Relaxed structures: LaBiAl2O6

Films of LaBiAl2O6 with (100) faces were cut to different thicknesses. Each has the bulk's composition, and bare surfaces. The in-plane lattice was held at the bulk's, and all atoms relaxed.

The (100) surface of LaBiAl2O6 (I-42m), 5.4 Å film, relaxed in PBE (Quantum ESPRESSO):
20
Lattice="7.6926 0 0 0 5.3768 0 0 0 17.9388" pbc="T T F"
O 5.721 1.323 6.742
O 1.972 4.054 6.742
La 3.846 2.688 7.243
Bi 0 2.688 7.385
Al 5.816 0.143 8.058
Al 1.877 5.234 8.058
O 0 0 8.177
O 1.932 1.685 8.201
O 5.761 3.692 8.201
O 3.846 0 8.295
O 0 2.688 9.643
O 5.778 1.003 9.738
O 1.915 4.373 9.738
O 3.846 2.688 9.762
Al 1.969 2.545 9.881
Al 5.723 2.831 9.881
Bi 3.846 0 10.554
La 0 0 10.696
O 1.875 1.366 11.197
O 5.818 4.011 11.197

The (100) surface of LaBiAl2O6 (I-42m), 8.1 Å film, relaxed in PBE (Quantum ESPRESSO):
30
Lattice="7.6926 0 0 0 5.3768 0 0 0 20.6241" pbc="T T F"
O 5.778 1.635 6.607
O 1.915 3.742 6.607
Bi 0 2.688 7.503
La 3.846 2.688 7.517
O 0 0 7.648
O 3.846 0 7.623
Al 5.784 0.193 7.734
Al 1.909 5.184 7.734
O 1.902 1.538 8.586
O 5.791 3.839 8.586
O 5.742 1.129 9.314
O 1.95 4.248 9.314
La 0 0 10.312
Bi 3.846 0 10.312
O 0 2.688 10.312
Al 1.924 2.688 10.312
O 3.846 2.688 10.312
Al 5.768 2.688 10.312
O 1.95 1.129 11.31
O 5.742 4.248 11.31
O 5.791 1.538 12.038
O 1.902 3.839 12.038
Al 1.909 0.193 12.89
Al 5.784 5.184 12.89
O 0 0 12.976
O 3.846 0 13.001
Bi 0 2.688 13.121
La 3.846 2.688 13.107
O 1.915 1.635 14.017
O 5.778 3.742 14.017

The (100) surface of LaBiAl2O6 (I-42m), 10.7 Å film, relaxed in PBE (Quantum ESPRESSO):
40
Lattice="7.6926 0 0 0 5.3768 0 0 0 23.3094" pbc="T T F"
O 5.781 1.645 6.602
O 1.912 3.732 6.602
Bi 0 2.688 7.531
La 3.846 2.688 7.513
O 0 0 7.646
O 3.846 0 7.622
Al 5.794 0.201 7.726
Al 1.899 5.175 7.726
O 1.915 1.521 8.605
O 5.777 3.856 8.605
O 5.74 1.136 9.292
O 1.952 4.241 9.292
O 0 2.688 10.24
La 0 0 10.343
Bi 3.846 0 10.252
Al 1.921 2.666 10.298
O 3.846 2.688 10.28
Al 5.772 2.711 10.298
O 1.957 1.105 11.385
O 5.736 4.272 11.385
O 5.803 1.584 11.924
O 1.889 3.793 11.924
O 0 0 13.029
Al 5.767 0.023 13.011
La 3.846 2.688 12.967
Al 1.926 5.354 13.011
O 3.846 0 13.069
Bi 0 2.688 13.057
O 1.894 1.552 14.017
O 5.799 3.824 14.017
O 5.761 1.167 14.705
O 1.931 4.209 14.705
Al 1.948 2.487 15.583
Al 5.745 2.89 15.583
O 0 2.688 15.687
O 3.846 2.688 15.664
La 0 0 15.797
Bi 3.846 0 15.778
O 1.934 1.043 16.707
O 5.758 4.334 16.707
